Relaxed structures: SnO2

Films of SnO2 with (001) faces were cut to different thicknesses. Each has the bulk's composition, and bare surfaces. The in-plane lattice was held at the bulk's, and all atoms relaxed.

SnO2 (Pbcn), relaxed in LDA (CP2K):
{"group": "Pbcn", "cell": {"a": 4.668, "b": 5.691, "c": 5.19}, "sites": [["O", "8d", 0.2314, 0.1046, 0.423], ["Sn", "4c", 0, 0.1686, 0.75]]}

The (001) surface of SnO2 (Pbcn), 5.2 Å film, relaxed in r2SCAN (our DFT code):
12
Lattice="4.7321 0 0 0 5.7434 0 0 0 17.4327" pbc="T T F"
O 3.834 2.602 6.559
O 3.264 5.474 6.559
Sn 4.504 0.987 7.459
Sn 2.594 3.858 7.459
O 1.45 2.114 8.05
O 0.916 4.986 8.05
O 3.816 0.758 9.383
O 3.282 3.629 9.383
Sn 2.138 1.885 9.974
Sn 0.228 4.757 9.974
O 1.468 0.27 10.874
O 0.898 3.142 10.874

The (001) surface of SnO2 (Pbcn), 5.2 Å film, relaxed in PBEsol (our DFT code):
12
Lattice="4.7431 0 0 0 5.751 0 0 0 17.4327" pbc="T T F"
O 3.854 2.618 6.538
O 3.261 5.493 6.538
Sn 4.498 0.996 7.462
Sn 2.616 3.872 7.462
O 1.46 2.117 8.038
O 0.911 4.993 8.038
O 3.832 0.758 9.395
O 3.283 3.634 9.395
Sn 2.127 1.879 9.97
Sn 0.245 4.755 9.97
O 1.482 0.258 10.895
O 0.889 3.133 10.895

The (001) surface of SnO2 (Pbcn), 5.2 Å film, relaxed in LDA (CP2K):
12
Lattice="4.6677 0 0 0 5.691 0 0 0 17.4327" pbc="T T F"
O 3.815 2.62 6.566
O 3.187 5.465 6.566
Sn 4.426 1.002 7.466
Sn 2.575 3.847 7.466
O 1.453 2.08 8.049
O 0.881 4.925 8.049
O 3.787 0.766 9.384
O 3.215 3.611 9.384
Sn 2.092 1.844 9.967
Sn 0.242 4.689 9.967
O 1.481 0.226 10.867
O 0.853 3.071 10.867

The (001) surface of SnO2 (Pbcn), 7.9 Å film, relaxed in r2SCAN (our DFT code):
18
Lattice="4.7321 0 0 0 5.7434 0 0 0 20.0569" pbc="T T F"
O 3.797 2.481 6.506
O 3.301 5.353 6.506
Sn 4.541 0.903 7.413
Sn 2.557 3.775 7.413
O 1.41 2.127 8.151
O 0.956 4.998 8.151
O 3.636 0.586 9.22
O 3.462 3.458 9.22
Sn 2.366 1.909 10.028
Sn 0 4.78 10.028
O 1.096 0.586 10.837
O 1.27 3.458 10.837
O 3.322 2.127 11.906
O 3.776 4.998 11.906
Sn 0.191 0.903 12.643
Sn 2.175 3.775 12.643
O 0.935 2.481 13.551
O 1.431 5.353 13.551

The (001) surface of SnO2 (Pbcn), 7.9 Å film, relaxed in LDA (CP2K):
18
Lattice="4.6677 0 0 0 5.691 0 0 0 20.0569" pbc="T T F"
O 3.775 2.487 6.514
O 3.227 5.332 6.514
Sn 4.464 0.908 7.43
Sn 2.538 3.753 7.43
O 1.396 2.1 8.167
O 0.938 4.946 8.167
O 3.582 0.558 9.219
O 3.42 3.403 9.219
Sn 2.334 1.867 10.028
Sn 0 4.713 10.028
O 1.086 0.558 10.838
O 1.248 3.403 10.838
O 3.271 2.1 11.89
O 3.73 4.946 11.89
Sn 0.204 0.908 12.627
Sn 2.13 3.753 12.627
O 0.893 2.487 13.543
O 1.441 5.332 13.543

The (001) surface of SnO2 (Pbcn), 10.5 Å film, relaxed in r2SCAN (our DFT code):
24
Lattice="4.7321 0 0 0 5.7434 0 0 0 22.6811" pbc="T T F"
O 3.779 2.537 6.496
O 3.319 5.409 6.496
Sn 4.524 0.97 7.42
Sn 2.574 3.842 7.42
O 1.392 2.191 8.155
O 0.974 5.063 8.155
O 3.638 0.639 9.22
O 3.46 3.51 9.22
Sn 2.322 1.946 10.02
Sn 0.044 4.818 10.02
O 1.081 0.629 10.917
O 1.285 3.501 10.917
O 3.447 2.243 11.764
O 3.651 5.114 11.764
Sn 4.688 0.925 12.661
Sn 2.41 3.797 12.661
O 1.272 2.233 13.461
O 1.094 5.105 13.461
O 3.758 0.681 14.526
O 3.341 3.553 14.526
Sn 2.158 1.902 15.261
Sn 0.208 4.774 15.261
O 1.413 0.335 16.185
O 0.953 3.206 16.185

The (001) surface of SnO2 (Pbcn), 10.5 Å film, relaxed in LDA (CP2K):
24
Lattice="4.6677 0 0 0 5.691 0 0 0 22.6811" pbc="T T F"
O 3.753 2.55 6.514
O 3.249 5.395 6.514
Sn 4.445 0.985 7.449
Sn 2.557 3.83 7.449
O 1.377 2.17 8.183
O 0.957 5.016 8.183
O 3.587 0.621 9.232
O 3.415 3.467 9.232
Sn 2.288 1.911 10.032
Sn 0.045 4.757 10.032
O 1.076 0.604 10.93
O 1.258 3.449 10.93
O 3.409 2.242 11.752
O 3.592 5.087 11.752
Sn 4.622 0.934 12.649
Sn 2.379 3.78 12.649
O 1.253 2.224 13.449
O 1.081 5.07 13.449
O 3.711 0.675 14.499
O 3.291 3.521 14.499
Sn 2.111 1.861 15.232
Sn 0.223 4.706 15.232
O 1.419 0.296 16.167
O 0.915 3.141 16.167
